Relaxed structures: Cr

Films of Cr with (110) faces were cut to different thicknesses. Each has the bulk's composition, and bare surfaces. The in-plane lattice was held at the bulk's, and all atoms relaxed.

The (110) surface of Cr (Im-3m), 4.0 Å film, relaxed in PBE (Quantum ESPRESSO) (doubtful):
2
Lattice="2.4664 0 0 -0.8221 2.3253 0 0 0 15.0124" pbc="T T F"
Cr 0.822 1.163 6.607
Cr 0 0 8.406

The (110) surface of Cr (Im-3m), 10.1 Å film, relaxed in PBE (Quantum ESPRESSO) (doubtful):
5
Lattice="2.4664 0 0 -0.8221 2.3253 0 0 0 21.0496" pbc="T T F"
Cr 0.822 1.163 6.576
Cr 0 0 8.498
Cr 0.822 1.163 10.525
Cr 0 0 12.551
Cr 0.822 1.163 14.474

The (110) surface of Cr (Im-3m), 16.1 Å film, relaxed in PBE (Quantum ESPRESSO) (doubtful):
8
Lattice="2.4664 0 0 -0.8221 2.3253 0 0 0 27.0868" pbc="T T F"
Cr 0.822 1.163 6.569
Cr 0 0 8.494
Cr 0.822 1.163 10.523
Cr 0 0 12.537
Cr 0.822 1.163 14.549
Cr 0 0 16.564
Cr 0.822 1.163 18.593
Cr 0 0 20.518

The (110) surface of Cr (Im-3m), 22.1 Å film, relaxed in PBE (Quantum ESPRESSO) (doubtful):
11
Lattice="2.4664 0 0 -0.8221 2.3253 0 0 0 33.1239" pbc="T T F"
Cr 0.822 1.163 6.568
Cr 0 0 8.492
Cr 0.822 1.163 10.522
Cr 0 0 12.536
Cr 0.822 1.163 14.548
Cr 0 0 16.562
Cr 0.822 1.163 18.576
Cr 0 0 20.588
Cr 0.822 1.163 22.602
Cr 0 0 24.632
Cr 0.822 1.163 26.556
